Relaxed structures: La3CoGa3Ge2

One point defect at a time was put into La3CoGa3Ge2: Ge vacancy; Ga-on-La antisite; Ga interstitial. The perfect cell has 27 atoms. Its lattice was held, and the atoms relaxed.

La3CoGa3Ge2 (P31m), spin-polarized, relaxed in r2SCAN:
{"group": "P31m", "cell": {"a": 7.285, "c": 4.332}, "sites": [["Co", "1a", 0, 0, 0.0007], ["Ga", "3c", 0, 0.7833, 0.5002], ["Ge", "2b", "1/3", "2/3", 0.4996], ["La", "3c", 0, 0.3947, 0.9998]]}

La3CoGa3Ge2 (P31m), spin-polarized, relaxed in PBEsol:
{"group": "P31m", "cell": {"a": 7.163, "c": 4.29}, "sites": [["Co", "1a", 0, 0, 0.9999], ["Ga", "3c", 0, 0.7796, 0.5], ["Ge", "2b", "1/3", "2/3", 0.5], ["La", "3c", 0, 0.3955, 0]]}

A neutral Ge vacancy in La3CoGa3Ge2 (P31m), 27-atom cell, spin-polarized, relaxed in r2SCAN:
{"group": "R3", "cell": {"a": 12.618, "c": 12.995}, "sites": [["Co", "9b", 0, 0.6608, 0.3336], ["Ga", "9b", 0.0665, 0.5914, 0.8324], ["Ga", "9b", 0.0683, 0.8112, 0.8352], ["Ga", "9b", 0.0709, 0.8134, 0.4995], ["Ge", "3a", 0, 0, 0.4946], ["Ge", "3a", 0, 0, 0.8402], ["Ge", "9b", 0.0018, 0.3267, 0.4994], ["La", "9b", 0.1996, 0.0693, 0.6679], ["La", "9b", 0.1999, 0.07, 0.3263], ["La", "9b", 0.2008, 0.463, 0.6717]]}

A neutral Ge vacancy in La3CoGa3Ge2 (P31m), 27-atom cell, spin-polarized, relaxed in PBEsol:
{"group": "R3", "cell": {"a": 12.406, "c": 12.87}, "sites": [["Co", "9b", 0.0005, 0.6596, 0.3339], ["Ga", "9b", 0.0693, 0.5917, 0.8323], ["Ga", "9b", 0.0709, 0.8148, 0.8351], ["Ga", "9b", 0.0718, 0.8146, 0.4997], ["Ge", "3a", 0, 0, 0.4954], ["Ge", "3a", 0, 0, 0.8394], ["Ge", "9b", 0.0023, 0.3273, 0.4994], ["La", "9b", 0.1984, 0.069, 0.3261], ["La", "9b", 0.1994, 0.0693, 0.6676], ["La", "9b", 0.2013, 0.4644, 0.6721]]}

A neutral Ga-on-La antisite in La3CoGa3Ge2 (P31m), 27-atom cell, spin-polarized, relaxed in r2SCAN:
27
Lattice="7.2847 0 4.3316 -3.6424 6.3088 4.3316 -3.6424 -6.3088 4.3316" pbc="T T T"
Ga 0.864 -1.392 2.164
Ga -1.452 0 2.209
Ga 0.864 1.392 2.164
La -1.44 -2.624 4.348
Co 0.015 0 4.294
La -1.44 2.624 4.348
La 2.86 0 4.404
Ga -1.609 0 6.379
Ge 3.635 -2.177 6.485
Ge -3.667 -1.983 6.487
Ga 0.738 -1.385 6.513
Ga 0.738 1.385 6.513
Ge -3.667 1.983 6.487
Ge 3.635 2.177 6.485
Ge -0.04 -4.246 6.559
Ge -0.04 4.246 6.559
Ga -4.64 0 8.593
La 2.906 0 8.563
La 2.188 -3.816 8.676
La -1.557 -2.374 8.669
Co -7.078 0 8.671
Co 0.072 0 8.673
La -1.557 2.374 8.669
La 2.188 3.816 8.676
Ga 0.834 -1.391 10.803
Ga 0.834 1.391 10.803
Ga -1.468 0 10.898

A neutral Ga-on-La antisite in La3CoGa3Ge2 (P31m), 27-atom cell, spin-polarized, relaxed in PBEsol:
27
Lattice="7.1625 0 4.2899 -3.5813 6.203 4.2899 -3.5813 -6.203 4.2899" pbc="T T T"
Ga 0.841 -1.372 2.149
Ga 0.841 1.372 2.149
Ga -1.502 0 2.191
La -1.412 -2.589 4.308
Co 0.014 0 4.26
La -1.412 2.589 4.308
La 2.815 0 4.363
Ga -1.589 0 6.32
Ge 3.573 -2.127 6.415
Ge -3.605 -1.948 6.413
Ga 0.752 -1.385 6.438
Ga 0.752 1.385 6.438
Ge -3.605 1.948 6.413
Ge 3.573 2.127 6.415
Ge -0.017 -4.206 6.488
Ge -0.017 4.206 6.488
La 2.845 0 8.48
La 2.163 -3.751 8.592
La -1.518 -2.347 8.569
Co -6.968 0 8.598
Ga -4.51 0 8.573
Co 0.051 0 8.582
La -1.518 2.347 8.569
La 2.163 3.751 8.592
Ga 0.824 -1.362 10.716
Ga 0.824 1.362 10.716
Ga -1.521 0 10.779

A neutral Ga interstitial in La3CoGa3Ge2 (P31m), 27-atom cell, spin-polarized, relaxed in r2SCAN:
28
Lattice="7.2847 0 4.3316 -3.6424 6.3088 4.3316 -3.6424 -6.3088 4.3316" pbc="T T T"
Ga 0.222 -0.234 2.364
La -1.184 -2.419 4.191
La 2.817 -0.109 4.191
La -1.177 2.189 4.211
Co 0.076 0.019 4.748
Ga -2.443 -4.423 6.138
Ga 5.182 -0.021 6.138
Ga -2.25 4.048 6.288
Ge 0.066 -4.254 6.441
Ge 3.781 -2.109 6.441
Ge -3.435 -2.13 6.496
Ge 3.692 1.985 6.496
Ga 0.901 -1.41 6.557
Ga -1.56 -0.112 6.623
Ga 1.007 1.37 6.623
Ge -3.427 1.848 6.557
Ge 0.243 3.967 6.557
La 2.256 -3.757 8.601
Co 3.415 -5.764 8.668
La -1.285 -2.556 8.703
La -4.426 -0.187 8.72
Co 0.143 -0.097 8.711
La 2.986 -0.09 8.703
La 2.505 3.814 8.72
La -1.252 2.319 8.773
Ga 0.925 -1.452 10.838
Ga -1.444 -0.116 10.878
Ga 0.952 1.268 10.878

A neutral Ga interstitial in La3CoGa3Ge2 (P31m), 27-atom cell, spin-polarized, relaxed in PBEsol:
28
Lattice="7.1625 0 4.2899 -3.5813 6.203 4.2899 -3.5813 -6.203 4.2899" pbc="T T T"
Ga 0.216 -0.226 2.37
La -1.165 -2.363 4.139
La 2.757 -0.098 4.139
La -1.147 2.134 4.182
Co 0.078 0.012 4.756
Ga -2.405 -4.342 6.059
Ga 5.091 -0.014 6.059
Ga -2.21 3.976 6.245
Ge 0.088 -4.165 6.372
Ge -3.406 -2.079 6.439
Ge 3.691 -2.085 6.372
Ge 3.631 1.984 6.439
Ga 0.918 -1.443 6.508
Ge -3.399 1.797 6.493
Ge 0.271 3.916 6.493
Ga -1.54 -0.114 6.575
Ga 0.996 1.35 6.575
Co 3.389 -5.723 8.54
La 2.217 -3.692 8.52
La -1.263 -2.52 8.608
Co 0.133 -0.083 8.617
La 2.942 -0.092 8.608
La -4.337 -0.181 8.655
La -1.232 2.282 8.668
La 2.454 3.74 8.655
Ga 0.912 -1.432 10.745
Ga -1.468 -0.102 10.752
Ga 0.951 1.294 10.752
